Relaxed structures: AgNbO3

In AgNbO3, every Nb atom was replaced by Sb or Ta. Each began in the structure of AgNbO3, and the atoms and the lattice relaxed within its symmetry.

AgNbO3 (Pm-3m), unstable to distortion according to a learned potential, relaxed in PBEsol (VASP):
{"group": "Pm-3m", "cell": {"a": 3.948}, "sites": [["Ag", "1b", 0.5, 0.5, 0.5], ["Nb", "1a", 0, 0, 0], ["O", "3d", 0, 0, 0.5]]}

AgSbO3 (Pm-3m), unstable to distortion according to a learned potential, relaxed in PBEsol (VASP):
{"group": "Pm-3m", "cell": {"a": 3.94}, "sites": [["Ag", "1b", 0.5, 0.5, 0.5], ["O", "3d", 0, 0, 0.5], ["Sb", "1a", 0, 0, 0]]}
